Relaxed structures: CdAs

The outermost plane of As on both faces of a (010) film of CdAs was replaced by P, Sb or Bi. The film has 16 atoms in its cell. They relaxed, at the in-plane lattice that an earlier step gave it.

A (010) film of CdAs, about 8 Å thick, relaxed in PBEsol (GPAW):
16
Lattice="8.0026 0 0 0 5.9506 0 0 0 18.9402" pbc="T T F"
As 0.849 2.069 6.727
As 3.153 5.045 6.727
Cd 6.974 0.322 7.189
Cd 5.03 3.298 7.189
As 4.538 0.716 7.987
As 7.466 3.691 7.987
Cd 2.569 2.843 8.602
Cd 1.432 5.818 8.602
Cd 6.571 2.843 10.338
Cd 5.433 5.818 10.338
As 0.537 0.716 10.953
As 3.464 3.691 10.953
Cd 2.973 0.322 11.751
Cd 1.029 3.298 11.751
As 4.85 2.069 12.213
As 7.154 5.045 12.213

A (010) film of CdAs, about 8 Å thick, with P for the outermost As, relaxed in PBEsol (GPAW):
16
Lattice="8.0026 0 0 0 5.9506 0 0 0 18.4863" pbc="T T F"
P 0.779 2.088 6.624
P 3.223 5.063 6.624
Cd 7.004 0.329 6.982
Cd 5 3.305 6.982
As 4.556 0.681 7.775
As 7.448 3.656 7.775
Cd 2.537 2.852 8.335
Cd 1.465 5.828 8.335
Cd 6.538 2.852 10.152
Cd 5.466 5.828 10.152
As 0.555 0.681 10.711
As 3.447 3.656 10.711
Cd 3.003 0.329 11.504
Cd 0.998 3.305 11.504
P 4.78 2.088 11.862
P 7.224 5.063 11.862

A (010) film of CdAs, about 8 Å thick, with Sb for the outermost As, relaxed in PBEsol (GPAW):
16
Lattice="8.0026 0 0 0 5.9506 0 0 0 18.4863" pbc="T T F"
Sb 0.931 2.057 6.278
Sb 3.07 5.033 6.278
Cd 6.916 0.294 6.894
Cd 5.088 3.269 6.894
As 4.52 0.776 7.757
As 7.484 3.751 7.757
Cd 2.61 2.823 8.422
Cd 1.391 5.799 8.422
Cd 6.611 2.823 10.064
Cd 5.393 5.799 10.064
As 0.519 0.776 10.729
As 3.483 3.751 10.729
Cd 2.915 0.294 11.592
Cd 1.086 3.269 11.592
Sb 4.932 2.057 12.208
Sb 7.072 5.033 12.208

A (010) film of CdAs, about 8 Å thick, with Bi for the outermost As, relaxed in PBEsol (GPAW):
16
Lattice="8.0026 0 0 0 5.9506 0 0 0 18.4863" pbc="T T F"
Bi 7.988 2.121 5.852
Bi 4.016 5.096 5.852
Cd 5.303 2.562 6.763
Cd 6.701 5.538 6.763
Cd 1.166 0.499 8.084
As 3.806 0.769 8.109
Cd 2.836 3.474 8.084
As 0.195 3.744 8.109
Cd 5.167 0.499 10.402
As 7.808 0.769 10.377
Cd 6.837 3.474 10.402
As 4.196 3.744 10.377
Cd 1.302 2.562 11.724
Cd 2.7 5.538 11.724
Bi 3.986 2.121 12.634
Bi 0.015 5.096 12.634
